Relaxed structures from a DFT study of Y on Zr's site in ZrO2 (P42/nmc)

They can include metastable forms and reference structures, such as a clean host or a free molecule. Learned potentials proposed many of the starting structures, and made any amorphous part.

A periodic cell (O40YZr19, charge -1), relaxed in r2SCAN:
60
Lattice="3.6008 7.2017 -5.2272 3.6008 7.2017 5.2272 7.2017 -3.6008 -5.2272" pbc="T T T"
O 9.886 2.616 -8.119
O 8.135 4.531 -7.573
Zr 6.321 4.509 -6.514
Zr 9.914 4.507 -6.531
O 6.33 2.683 -5.516
O 9.88 2.713 -5.515
O 6.33 6.322 -5.483
O 9.875 6.306 -5.523
O 13.537 9.871 -5.499
O 8.11 8.113 -5
O 11.622 8.116 -4.953
O 8.128 0.896 -4.946
O 4.596 4.504 -4.939
O 8.075 4.501 -4.945
Zr 8.102 -0.923 -3.93
Zr 4.482 2.698 -3.916
Zr 8.102 2.698 -3.921
Zr 4.492 6.309 -3.922
Zr 8.104 6.321 -3.929
Zr 11.716 6.307 -3.923
Zr 8.112 9.887 -3.921
Zr 11.704 9.9 -3.924
O 6.299 -0.805 -2.908
O 6.3 2.671 -2.899
O 9.907 2.728 -2.899
O 9.909 6.204 -2.908
O 6.299 6.261 -2.885
O 6.307 9.939 -2.884
O 9.921 9.984 -2.892
O 2.69 2.705 -2.847
O 8.209 8.098 -2.451
O 4.483 0.926 -2.362
O 4.399 8.104 -2.448
O 8.121 0.927 -2.329
O 4.497 4.471 -2.323
O 8.089 4.473 -2.329
O 11.675 8.07 -2.346
O 8.111 11.733 -2.323
Zr 2.704 0.9 -1.309
Zr 6.297 0.915 -1.332
Zr 2.689 4.491 -1.289
Zr 6.296 4.509 -1.314
Zr 9.914 4.484 -1.332
Y 6.304 8.101 -1.309
Zr 9.897 8.091 -1.305
Zr 6.314 11.692 -1.312
O 2.677 2.679 -0.257
O 6.276 2.729 -0.271
O 9.936 6.293 -0.295
O 6.303 6.196 -0.168
O 6.306 10.004 -0.167
O 0.895 0.885 0.23
O 4.408 4.494 0.289
O 8.186 4.483 0.274
O 4.464 8.103 0.269
O 8.141 8.096 0.267
Zr 4.523 6.297 1.312
Zr 8.091 6.291 1.304
O 6.317 6.294 2.381
O 4.525 8.077 2.868

A periodic cell (O40YZr19, charge +1), relaxed in r2SCAN:
60
Lattice="3.6008 7.2017 -5.2272 3.6008 7.2017 5.2272 7.2017 -3.6008 -5.2272" pbc="T T T"
O 9.974 2.904 -8.095
O 7.975 4.518 -7.691
Zr 6.199 4.487 -6.57
Zr 9.583 4.532 -6.494
O 6.338 2.69 -5.556
O 9.842 2.718 -5.462
O 6.258 6.283 -5.509
O 9.799 6.351 -5.48
O 13.567 9.842 -5.51
O 8.024 8.133 -5.055
O 8.108 0.946 -5.042
O 4.563 4.432 -5.038
O 8.045 4.524 -5.019
O 11.654 8.15 -5.028
Zr 8.093 -0.814 -4.02
Zr 4.524 6.191 -4.016
Zr 4.504 2.66 -3.937
Zr 8.095 2.724 -3.949
Zr 8.137 6.363 -3.932
Zr 11.781 6.435 -3.888
Zr 8.086 9.867 -3.949
Zr 11.749 9.961 -3.947
O 6.367 -1.119 -2.888
O 6.293 2.7 -2.907
O 9.863 2.721 -2.875
O 9.969 6.247 -2.908
O 6.264 6.384 -2.883
O 6.249 9.813 -2.88
O 9.914 9.961 -2.948
O 2.743 2.663 -2.833
O 8.314 8.09 -2.542
O 4.524 0.812 -2.407
O 8.062 0.877 -2.428
O 4.498 4.532 -2.42
O 8.087 4.557 -2.405
O 11.79 8.146 -2.446
O 8.024 11.688 -2.419
Zr 9.999 8.105 -1.358
Zr 2.709 0.886 -1.314
Zr 6.288 0.931 -1.317
Zr 2.757 4.536 -1.284
Zr 6.297 4.537 -1.346
Zr 9.901 4.49 -1.342
Y 6.571 8.082 -1.294
Zr 6.221 11.657 -1.325
O 4.425 8.105 -1.141
O 2.641 2.725 -0.285
O 6.271 2.737 -0.307
O 10 6.31 -0.321
O 6.341 6.181 -0.14
O 6.286 9.984 -0.148
O 4.424 4.485 0.213
O 8.229 4.483 0.188
O 8.224 8.075 0.238
O 4.464 8.108 0.344
O 0.929 0.886 0.435
Zr 8.088 6.255 1.299
Zr 4.49 6.19 1.356
O 6.272 6.292 2.375
O 4.517 8.069 2.876

A periodic cell (O40YZr19, charge +1), relaxed in r2SCAN:
60
Lattice="3.6008 7.2017 -5.2272 3.6008 7.2017 5.2272 7.2017 -3.6008 -5.2272" pbc="T T T"
O 9.757 2.616 -8.004
O 8.094 4.484 -7.56
Zr 6.28 4.387 -6.535
Zr 9.913 4.44 -6.528
O 6.32 6.319 -5.499
O 9.907 6.256 -5.463
O 6.33 2.631 -5.441
O 9.944 2.681 -5.424
O 13.483 9.843 -5.431
O 4.596 4.488 -4.959
O 8.106 4.453 -4.964
O 8.146 8.081 -5.042
O 8.148 0.859 -4.922
O 11.629 8.068 -4.919
Zr 8.407 6.266 -3.951
O 6.308 6.394 -4.019
Zr 8.091 -0.978 -3.911
Zr 8.115 2.649 -3.919
Zr 4.597 2.673 -3.942
Zr 4.204 6.294 -3.94
Zr 11.852 6.291 -3.856
Zr 8.033 9.815 -3.908
Zr 11.597 9.846 -3.867
O 6.324 -0.927 -2.826
O 6.337 2.736 -2.793
O 2.838 2.768 -2.761
O 9.865 2.849 -2.827
O 10.053 6.205 -2.796
O 6.28 9.891 -2.811
O 9.83 9.912 -2.788
O 8.157 7.924 -2.46
O 4.546 0.89 -2.396
O 4.448 7.913 -2.443
O 8.121 0.926 -2.322
O 4.617 4.773 -2.301
O 7.999 4.797 -2.301
O 11.692 8.049 -2.295
O 8.065 11.751 -2.328
Zr 6.32 0.862 -1.296
Zr 2.778 0.988 -1.35
Zr 9.927 4.506 -1.309
Zr 9.878 8.02 -1.288
Zr 6.298 11.67 -1.283
Zr 6.318 4.413 -1.165
Zr 2.741 4.515 -1.25
Y 6.295 8.131 -1.222
O 2.699 2.665 -0.19
O 6.299 2.652 -0.171
O 6.298 6.192 -0.152
O 9.865 6.285 -0.207
O 6.324 10.002 -0.102
O 0.802 0.886 0.198
O 4.461 4.434 0.312
O 8.14 4.425 0.299
O 4.489 8.108 0.305
O 8.135 8.093 0.274
Zr 4.532 6.296 1.348
Zr 8.093 6.255 1.327
O 6.329 6.272 2.467
O 4.599 8.102 2.877

A periodic cell (O96YZr47, charge -1), relaxed in r2SCAN:
144
Lattice="0 -7.2017 10.4544 7.2017 -10.8025 0 7.2017 10.8025 0" pbc="T T T"
O 0.906 0.898 0.228
O 4.496 0.901 0.229
O 4.498 -6.296 0.271
O 8.097 -6.307 0.276
O 4.503 -2.695 0.273
O 8.106 -2.705 0.276
O 11.699 -2.705 0.275
O 8.106 0.9 0.275
O 11.699 0.9 0.275
O 4.507 4.496 0.276
O 8.105 4.506 0.271
O 8.1 8.107 0.273
Zr 8.094 -8.124 1.308
Zr 4.501 -4.492 1.308
Zr 8.105 -4.51 1.315
Zr 11.7 -4.51 1.315
Zr 0.891 -0.883 1.308
Zr 4.509 -0.88 1.306
Zr 8.108 -0.905 1.308
Zr 11.697 -0.905 1.308
Zr 4.511 2.681 1.31
Zr 8.106 2.707 1.304
Zr 11.7 2.707 1.303
Zr 8.103 6.31 1.307
O 6.285 -8.051 2.331
O 9.903 -8.059 2.329
O 2.701 -4.5 2.332
O 6.301 -4.501 2.338
O 9.903 -4.502 2.345
O 6.317 -0.951 2.332
O 2.701 -0.943 2.326
O 13.486 -0.95 2.333
O 9.903 2.702 2.339
O 6.319 2.75 2.333
O 6.303 6.302 2.338
O 9.902 -0.903 2.35
O 8 -9.901 2.783
O 4.603 0.899 2.783
O 4.49 -6.285 2.886
O 8.105 -6.292 2.896
O 0.901 -2.709 2.894
O 4.499 -2.71 2.893
O 8.113 -2.717 2.893
O 11.692 -2.718 2.892
O 8.1 0.899 2.884
O 11.706 0.9 2.884
O 4.501 4.511 2.896
O 8.113 4.517 2.886
Zr 6.304 -9.901 3.915
Zr 2.701 -6.292 3.919
Zr 6.3 -6.302 3.917
Zr 9.905 -6.312 3.928
Zr 2.699 -2.69 3.924
Zr 6.302 -2.7 3.919
Zr 9.903 -2.711 3.928
Zr 13.502 -2.699 3.921
Y 2.701 0.901 3.918
Zr 6.3 0.898 3.915
Zr 9.903 0.898 3.923
Zr 6.306 4.499 3.919
O 6.281 -11.698 4.947
O 6.282 -8.104 4.946
O 6.322 -0.898 4.946
O 6.322 2.695 4.946
O 9.902 2.705 4.946
O 2.7 -4.488 4.958
O 6.302 -4.502 4.951
O 9.904 -4.515 4.966
O 13.504 -4.502 4.951
O 9.903 -0.905 4.952
O 9.904 -8.008 5.06
O 2.7 -0.995 5.058
O 4.481 -9.902 5.505
O 8.053 -9.902 5.511
O 4.496 -6.296 5.493
O 8.055 -6.294 5.509
O 11.752 -6.295 5.51
O 0.852 -2.707 5.508
O 4.549 -2.708 5.507
O 8.107 -2.705 5.504
O 11.7 -2.705 5.505
O 4.55 0.9 5.511
O 8.122 0.899 5.505
O 8.106 4.506 5.494
Zr 8.121 -11.707 6.535
Zr 4.506 -8.099 6.528
Zr 8.12 -8.097 6.534
Zr 11.682 -8.099 6.535
Zr 0.896 -4.501 6.531
Zr 4.505 -4.501 6.531
Zr 8.1 -4.503 6.536
Zr 11.704 -4.503 6.536
Zr 4.484 -0.906 6.534
Zr 8.098 -0.901 6.533
Zr 11.707 -0.901 6.533
Zr 8.097 2.703 6.527
O 6.303 -11.704 7.566
O 9.904 -11.691 7.611
O 2.701 -8.101 7.561
O 6.303 -8.1 7.565
O 9.901 -8.114 7.614
O 2.701 -4.501 7.566
O 6.302 -4.5 7.571
O 9.902 -4.5 7.571
O 13.503 -4.501 7.571
O 6.3 -0.902 7.566
O 9.903 -0.902 7.565
O 6.3 2.702 7.564
O 8.106 -13.504 8.118
O 4.502 -9.901 8.113
O 8.101 -9.903 8.121
O 0.898 -6.302 8.095
O 4.504 -6.301 8.095
O 8.107 -6.301 8.117
O 11.698 -6.302 8.117
O 4.497 -2.701 8.119
O 8.1 -2.7 8.117
O 11.704 -2.7 8.117
O 4.501 0.9 8.12
O 8.101 0.901 8.113
Zr 6.305 -13.5 9.15
Zr 2.701 -9.898 9.146
Zr 6.3 -9.903 9.147
Zr 2.701 -6.3 9.134
Zr 6.299 -6.303 9.14
Zr 13.506 -6.304 9.139
Zr 9.903 -2.695 9.145
Zr 6.303 0.899 9.146
Zr 9.902 -9.909 9.159
Zr 9.902 -6.306 9.158
Zr 2.701 -2.7 9.159
Zr 6.299 -2.697 9.15
O 6.297 -15.308 10.177
O 6.303 -11.701 10.179
O 9.902 -11.711 10.204
O 2.701 -8.099 10.174
O 6.308 -8.1 10.178
O 9.903 -8.104 10.201
O 13.497 -8.101 10.177
O 2.701 -4.504 10.18
O 6.307 -4.504 10.178
O 9.903 -4.497 10.181
O 6.301 -0.899 10.179
O 9.903 -0.894 10.178

A periodic cell (O96YZr47, charge +1), relaxed in r2SCAN:
144
Lattice="0 -7.2017 10.4544 7.2017 -10.8025 0 7.2017 10.8025 0" pbc="T T T"
O 4.52 -2.712 0.225
O 0.856 0.916 0.172
O 4.547 0.918 0.17
O 8.086 8.087 0.223
O 4.49 -6.301 0.271
O 8.088 -6.317 0.279
O 8.11 -2.711 0.269
O 11.697 -2.714 0.269
O 8.107 0.891 0.278
O 11.698 0.89 0.279
O 4.515 4.489 0.279
O 8.122 4.503 0.275
Zr 0.597 -0.892 1.245
Zr 4.811 -0.89 1.245
O 2.704 -0.845 1.169
Zr 8.105 -8.127 1.277
Zr 4.477 -4.513 1.271
Zr 8.082 -4.506 1.338
Zr 11.73 -4.506 1.34
Zr 8.187 -0.918 1.281
Zr 11.624 -0.918 1.277
Zr 4.508 2.678 1.28
Zr 8.101 2.695 1.33
Zr 11.717 2.693 1.329
Zr 8.133 6.292 1.275
O 9.905 -8.038 2.347
O 9.906 -4.533 2.328
O 6.227 -4.375 2.337
O 6.278 2.71 2.349
O 6.38 6.413 2.338
O 6.338 -8.096 2.353
O 2.706 -4.445 2.375
O 6.468 -0.946 2.388
O 9.909 -0.901 2.395
O 13.343 -0.95 2.388
O 9.91 2.747 2.363
O 8.051 -10.059 2.755
O 4.564 0.753 2.755
O 4.506 -6.29 2.873
O 8.072 -6.224 2.9
O 8.133 -2.776 2.904
O 11.682 -2.784 2.903
O 0.996 -2.425 2.872
O 4.411 -2.412 2.877
O 8.124 0.964 2.893
O 11.693 0.967 2.895
O 8.108 4.511 2.881
O 4.537 4.575 2.9
Zr 6.315 -9.903 3.911
Zr 2.707 -6.354 3.915
Zr 9.905 -6.26 3.895
Zr 6.285 -2.693 3.911
Zr 9.908 -2.721 3.934
Zr 13.529 -2.694 3.912
Zr 6.3 0.904 3.912
Zr 6.29 -6.312 3.952
Zr 2.706 -2.784 4.008
Zr 9.908 0.892 3.953
Y 2.706 1.004 3.965
Zr 6.321 4.492 3.952
O 2.702 -0.966 4.937
O 6.327 -11.698 4.962
O 6.277 -8.114 4.959
O 2.706 -4.553 5
O 6.256 -4.492 4.951
O 9.905 -4.508 4.996
O 13.553 -4.493 4.953
O 6.289 -0.893 4.962
O 9.904 -0.925 4.98
O 6.325 2.689 4.958
O 9.906 2.688 5.002
O 9.906 -7.938 5.078
O 4.495 -9.918 5.5
O 8.074 -9.868 5.497
O 4.507 -6.329 5.486
O 8.009 -6.277 5.513
O 11.801 -6.275 5.513
O 0.897 -2.73 5.488
O 4.513 -2.727 5.49
O 8.064 -2.706 5.496
O 11.745 -2.705 5.494
O 4.536 0.933 5.499
O 8.119 0.888 5.5
O 8.104 4.475 5.489
Zr 8.124 -11.697 6.487
Zr 4.511 -8.121 6.548
Zr 0.891 -4.53 6.524
Zr 4.533 -4.531 6.522
Zr 8.11 -4.492 6.536
Zr 11.716 -4.493 6.536
Zr 4.496 -0.893 6.49
Zr 8.094 -0.906 6.527
Zr 11.73 -0.908 6.53
Zr 8.112 2.685 6.547
Zr 8.122 -8.073 6.552
Zr 11.697 -8.072 6.552
O 6.329 -11.705 7.569
O 9.91 -11.7 7.562
O 6.303 -8.1 7.588
O 9.908 -8.122 7.629
O 2.712 -4.535 7.581
O 6.319 -4.517 7.583
O 9.911 -4.483 7.592
O 13.506 -4.521 7.583
O 6.292 -0.899 7.569
O 9.912 -0.876 7.587
O 6.315 2.707 7.588
O 2.709 -8.115 7.652
O 8.118 -13.526 8.105
O 4.521 -9.929 8.09
O 8.115 -9.914 8.107
O 0.907 -6.289 8.065
O 4.517 -6.288 8.062
O 8.128 -6.306 8.115
O 11.693 -6.305 8.116
O 4.502 -2.718 8.106
O 8.108 -2.69 8.115
O 11.713 -2.692 8.113
O 4.506 0.89 8.108
O 8.102 0.875 8.089
Zr 6.324 -13.508 9.144
Zr 2.712 -10.024 9.089
Zr 6.321 -9.946 9.126
Zr 9.912 -9.925 9.135
Zr 6.312 -6.273 9.127
Zr 13.518 -6.277 9.123
Zr 2.715 -6.179 9.063
Zr 9.912 -2.758 9.146
Zr 2.71 -2.668 9.144
Zr 6.296 -2.702 9.143
Zr 6.304 0.854 9.125
Zr 9.913 -6.309 9.158
O 2.703 -8.088 10.148
O 6.267 -15.3 10.186
O 6.315 -11.722 10.183
O 9.897 -11.713 10.188
O 6.333 -8.109 10.195
O 9.906 -8.115 10.217
O 13.478 -8.111 10.195
O 2.703 -4.486 10.192
O 6.343 -4.493 10.187
O 9.907 -4.519 10.209
O 6.294 -0.919 10.185
O 9.908 -0.931 10.195

A periodic cell (O40YZr19, charge +1), relaxed in HSE06:
60
Lattice="3.6008 7.2017 -5.2272 3.6008 7.2017 5.2272 7.2017 -3.6008 -5.2272" pbc="T T T"
O 9.752 2.612 -8.02
O 8.086 4.48 -7.545
Zr 6.277 4.382 -6.538
Zr 9.899 4.438 -6.527
O 6.322 2.629 -5.456
O 6.317 6.318 -5.486
O 9.895 6.254 -5.473
O 9.941 2.679 -5.439
O 13.495 9.846 -5.44
O 8.149 8.082 -5.036
O 8.15 0.86 -4.907
O 8.109 4.449 -4.95
O 4.591 4.483 -4.949
O 11.625 8.069 -4.901
Zr 8.41 6.264 -3.951
O 6.306 6.386 -4.039
Zr 8.088 -0.971 -3.915
Zr 4.598 2.674 -3.94
Zr 8.114 2.651 -3.919
Zr 4.199 6.291 -3.941
Zr 11.856 6.291 -3.855
Zr 8.035 9.816 -3.915
Zr 11.592 9.848 -3.869
O 6.326 -0.926 -2.84
O 6.337 2.735 -2.812
O 2.838 2.765 -2.77
O 9.869 2.854 -2.839
O 10.058 6.201 -2.81
O 6.281 9.888 -2.827
O 9.828 9.918 -2.802
O 8.167 7.921 -2.454
O 4.547 0.893 -2.385
O 4.435 7.911 -2.435
O 8.124 0.928 -2.302
O 4.61 4.779 -2.287
O 8.009 4.797 -2.286
O 11.695 8.046 -2.279
O 8.064 11.754 -2.314
Zr 2.781 0.987 -1.355
Zr 6.32 0.862 -1.293
Zr 9.931 4.51 -1.308
Zr 9.881 8.018 -1.294
Zr 6.301 11.671 -1.277
Zr 6.318 4.414 -1.169
Zr 2.742 4.516 -1.248
Y 6.299 8.14 -1.215
O 2.702 2.663 -0.206
O 6.306 2.653 -0.186
O 6.301 6.19 -0.161
O 9.869 6.288 -0.223
O 6.321 10.007 -0.104
O 0.792 0.89 0.215
O 4.457 4.434 0.323
O 8.138 4.426 0.311
O 4.496 8.107 0.315
O 8.138 8.09 0.287
Zr 8.096 6.25 1.331
Zr 4.534 6.295 1.346
O 6.327 6.275 2.446
O 4.601 8.104 2.889

A periodic cell (O40YZr19, charge -1), relaxed in HSE06:
60
Lattice="3.6008 7.2017 -5.2272 3.6008 7.2017 5.2272 7.2017 -3.6008 -5.2272" pbc="T T T"
O 9.887 2.613 -8.135
O 8.136 4.531 -7.558
Zr 6.32 4.51 -6.517
Zr 9.912 4.506 -6.53
O 6.332 2.687 -5.53
O 9.878 2.71 -5.531
O 6.331 6.32 -5.499
O 9.874 6.306 -5.535
O 13.536 9.87 -5.512
O 8.108 8.114 -4.984
O 8.131 0.896 -4.931
O 4.599 4.505 -4.924
O 8.074 4.502 -4.933
O 11.618 8.117 -4.937
Zr 8.1 -0.925 -3.93
Zr 4.48 2.699 -3.915
Zr 8.104 2.7 -3.921
Zr 4.494 6.312 -3.921
Zr 8.104 6.321 -3.929
Zr 11.718 6.307 -3.922
Zr 8.114 9.888 -3.919
Zr 11.704 9.9 -3.923
O 6.296 -0.802 -2.922
O 2.691 2.705 -2.861
O 6.3 2.671 -2.913
O 9.909 2.73 -2.914
O 9.909 6.203 -2.922
O 6.3 6.26 -2.899
O 6.306 9.94 -2.899
O 9.922 9.988 -2.907
O 4.388 8.104 -2.438
O 8.219 8.097 -2.44
O 4.483 0.926 -2.346
O 8.118 0.929 -2.314
O 4.498 4.471 -2.309
O 8.092 4.471 -2.314
O 11.675 8.07 -2.331
O 8.11 11.732 -2.31
Zr 2.702 0.897 -1.31
Zr 6.297 0.913 -1.33
Zr 2.688 4.49 -1.29
Zr 6.299 4.507 -1.313
Zr 9.914 4.484 -1.329
Y 6.303 8.098 -1.309
Zr 9.9 8.093 -1.304
Zr 6.312 11.695 -1.314
O 2.676 2.678 -0.271
O 6.275 2.728 -0.287
O 9.935 6.294 -0.309
O 6.301 6.185 -0.179
O 6.307 10.015 -0.179
O 0.896 0.885 0.245
O 4.406 4.493 0.303
O 8.191 4.481 0.291
O 4.463 8.104 0.283
O 8.143 8.098 0.281
Zr 4.526 6.298 1.313
Zr 8.089 6.291 1.302
O 6.317 6.295 2.365
O 4.524 8.075 2.882

A periodic cell (O40YZr19, net moment 1 μB), relaxed in HSE06:
60
Lattice="3.6008 7.2017 -5.2272 3.6008 7.2017 5.2272 7.2017 -3.6008 -5.2272" pbc="T T T"
O 9.879 2.596 -8.134
O 8.147 4.515 -7.585
Zr 6.349 4.476 -6.578
Zr 9.919 4.53 -6.533
O 6.32 2.703 -5.509
O 9.939 2.745 -5.525
O 6.181 6.231 -5.478
O 9.868 6.305 -5.502
O 13.531 9.893 -5.518
O 8.145 0.922 -4.954
O 8.079 4.512 -4.967
O 8.022 8.066 -4.979
O 11.625 8.102 -4.962
O 4.454 4.422 -4.943
Zr 8.105 -0.891 -3.939
Zr 8.098 2.721 -3.944
Zr 8.098 6.3 -3.906
Zr 11.694 6.338 -3.878
Zr 4.477 6.372 -3.891
Zr 8.098 9.875 -3.937
Zr 11.707 9.88 -3.934
Zr 4.505 2.603 -3.818
O 6.301 -0.829 -2.898
O 6.326 2.674 -2.885
O 9.898 2.7 -2.921
O 9.909 6.204 -2.895
O 6.293 6.277 -2.879
O 6.301 9.946 -2.887
O 9.925 9.981 -2.905
O 2.677 2.658 -2.838
O 4.4 8.074 -2.452
O 8.233 8.103 -2.441
O 8.131 11.76 -2.355
O 4.493 0.938 -2.325
O 8.099 0.913 -2.35
O 4.507 4.454 -2.322
O 8.089 4.486 -2.336
O 11.678 8.065 -2.339
Zr 6.312 11.797 -1.428
Zr 2.676 0.873 -1.287
Zr 6.309 0.892 -1.314
Zr 2.71 4.5 -1.283
Zr 6.291 4.495 -1.298
Zr 9.904 4.508 -1.324
Y 6.333 8.108 -1.315
Zr 9.906 8.112 -1.297
O 2.675 2.681 -0.266
O 6.242 2.697 -0.271
O 9.933 6.305 -0.289
O 6.285 6.19 -0.175
O 6.488 10.146 -0.162
O 0.897 0.91 0.245
O 4.411 4.49 0.289
O 8.161 4.47 0.267
O 8.14 8.075 0.291
O 4.555 8.178 0.269
Zr 4.556 6.315 1.291
Zr 8.108 6.265 1.297
O 6.347 6.315 2.372
O 4.502 8.037 2.88

A periodic cell (O40YZr19, charge +1), relaxed in DD-RSH-CAM:
60
Lattice="3.6008 7.2017 -5.2272 3.6008 7.2017 5.2272 7.2017 -3.6008 -5.2272" pbc="T T T"
O 9.748 2.607 -8.033
O 8.087 4.482 -7.533
Zr 6.275 4.38 -6.536
Zr 9.896 4.437 -6.528
O 6.317 2.629 -5.471
O 9.94 2.68 -5.453
O 6.319 6.32 -5.485
O 9.883 6.253 -5.488
O 13.504 9.845 -5.451
O 8.155 8.087 -5.027
O 8.153 0.859 -4.888
O 8.113 4.442 -4.938
O 4.588 4.481 -4.939
O 11.617 8.07 -4.881
O 6.308 6.381 -4.064
Zr 8.411 6.263 -3.957
Zr 8.085 -0.97 -3.912
Zr 4.601 2.671 -3.945
Zr 8.12 2.651 -3.914
Zr 4.199 6.295 -3.942
Zr 8.03 9.817 -3.918
Zr 11.586 9.852 -3.868
Zr 11.861 6.29 -3.849
O 6.321 -0.923 -2.856
O 9.875 2.855 -2.851
O 6.338 2.737 -2.829
O 2.84 2.757 -2.78
O 10.059 6.198 -2.824
O 6.281 9.883 -2.834
O 9.824 9.926 -2.814
O 4.552 0.897 -2.376
O 4.43 7.907 -2.423
O 8.166 7.918 -2.447
O 8.126 0.931 -2.281
O 4.613 4.775 -2.274
O 8.007 4.795 -2.277
O 11.692 8.042 -2.259
O 8.066 11.758 -2.3
Zr 2.792 0.989 -1.357
Zr 6.32 0.863 -1.289
Zr 9.939 4.511 -1.315
Zr 9.875 8.016 -1.293
Zr 6.303 11.673 -1.274
Zr 6.323 4.411 -1.166
Zr 2.744 4.516 -1.248
Y 6.291 8.143 -1.214
O 2.708 2.66 -0.216
O 6.307 2.655 -0.198
O 6.299 6.186 -0.178
O 9.869 6.288 -0.238
O 6.314 10.008 -0.116
O 0.786 0.896 0.225
O 4.457 4.436 0.337
O 8.136 4.427 0.324
O 4.505 8.107 0.329
O 8.126 8.089 0.29
Zr 4.538 6.294 1.347
Zr 8.091 6.253 1.326
O 6.329 6.281 2.431
O 4.607 8.108 2.905

A periodic cell (O40YZr19, charge -1), relaxed in DD-RSH-CAM:
60
Lattice="3.6008 7.2017 -5.2272 3.6008 7.2017 5.2272 7.2017 -3.6008 -5.2272" pbc="T T T"
O 9.886 2.611 -8.15
O 8.134 4.532 -7.545
Zr 6.318 4.51 -6.517
Zr 9.91 4.505 -6.529
O 6.333 2.689 -5.544
O 9.877 2.709 -5.544
O 6.332 6.32 -5.513
O 9.873 6.306 -5.549
O 13.538 9.872 -5.526
O 8.107 8.114 -4.971
O 8.133 0.896 -4.918
O 4.6 4.507 -4.909
O 8.072 4.502 -4.92
O 11.617 8.117 -4.922
Zr 8.099 -0.925 -3.93
Zr 4.48 2.7 -3.916
Zr 8.105 2.7 -3.921
Zr 4.495 6.313 -3.92
Zr 8.104 6.32 -3.929
Zr 11.719 6.306 -3.922
Zr 8.114 9.888 -3.918
Zr 11.704 9.9 -3.923
O 6.294 -0.801 -2.937
O 2.691 2.704 -2.874
O 6.299 2.669 -2.926
O 9.909 2.732 -2.927
O 9.911 6.202 -2.937
O 6.3 6.259 -2.912
O 6.306 9.94 -2.912
O 9.923 9.99 -2.922
O 4.383 8.105 -2.427
O 8.224 8.096 -2.429
O 4.483 0.927 -2.332
O 8.117 0.93 -2.301
O 4.498 4.47 -2.296
O 8.094 4.469 -2.301
O 11.677 8.069 -2.317
O 8.11 11.733 -2.296
Zr 2.701 0.897 -1.311
Zr 6.297 0.912 -1.33
Zr 2.689 4.49 -1.29
Zr 6.3 4.505 -1.314
Zr 9.914 4.484 -1.33
Y 6.303 8.098 -1.308
Zr 9.902 8.094 -1.303
Zr 6.311 11.697 -1.315
O 2.676 2.678 -0.284
O 6.274 2.726 -0.3
O 9.936 6.294 -0.323
O 6.3 6.179 -0.19
O 6.308 10.02 -0.191
O 0.897 0.886 0.259
O 4.405 4.491 0.317
O 8.192 4.481 0.305
O 4.462 8.104 0.295
O 8.144 8.098 0.293
Zr 4.526 6.298 1.312
Zr 8.088 6.291 1.3
O 6.317 6.296 2.352
O 4.523 8.075 2.896

A periodic cell (O40YZr19, net moment 1 μB), relaxed in DD-RSH-CAM:
60
Lattice="3.6008 7.2017 -5.2272 3.6008 7.2017 5.2272 7.2017 -3.6008 -5.2272" pbc="T T T"
O 9.877 2.596 -8.148
O 8.15 4.519 -7.575
Zr 6.353 4.477 -6.578
Zr 9.918 4.531 -6.53
O 6.335 2.698 -5.528
O 9.936 2.747 -5.539
O 6.181 6.236 -5.49
O 9.866 6.308 -5.52
O 13.542 9.889 -5.53
O 8.079 4.514 -4.956
O 8.019 8.064 -4.966
O 11.612 8.101 -4.95
O 8.145 0.921 -4.943
O 4.477 4.422 -4.917
Zr 8.106 -0.886 -3.939
Zr 8.097 2.722 -3.944
Zr 8.1 6.3 -3.904
Zr 11.689 6.339 -3.876
Zr 4.477 6.387 -3.885
Zr 8.1 9.872 -3.943
Zr 11.704 9.877 -3.938
Zr 4.491 2.601 -3.817
O 6.3 -0.825 -2.914
O 6.323 2.674 -2.903
O 9.898 2.69 -2.935
O 9.908 6.197 -2.907
O 6.293 6.283 -2.891
O 6.303 9.941 -2.897
O 9.925 9.986 -2.919
O 2.666 2.653 -2.848
O 4.399 8.072 -2.44
O 8.236 8.104 -2.428
O 4.49 0.948 -2.315
O 8.099 0.909 -2.34
O 4.503 4.451 -2.301
O 8.085 4.484 -2.325
O 11.679 8.065 -2.329
O 8.135 11.761 -2.341
Zr 6.311 11.79 -1.428
Zr 2.675 0.874 -1.286
Zr 6.307 0.897 -1.319
Zr 2.712 4.501 -1.278
Zr 6.285 4.495 -1.302
Zr 9.901 4.505 -1.33
Y 6.334 8.112 -1.309
Zr 9.909 8.109 -1.296
O 2.671 2.682 -0.277
O 6.238 2.7 -0.287
O 9.932 6.301 -0.303
O 6.283 6.188 -0.186
O 6.507 10.156 -0.171
O 0.898 0.914 0.258
O 4.407 4.49 0.308
O 8.165 4.467 0.277
O 8.135 8.073 0.3
O 4.557 8.179 0.281
Zr 4.558 6.315 1.294
Zr 8.106 6.26 1.294
O 6.349 6.314 2.363
O 4.501 8.032 2.896
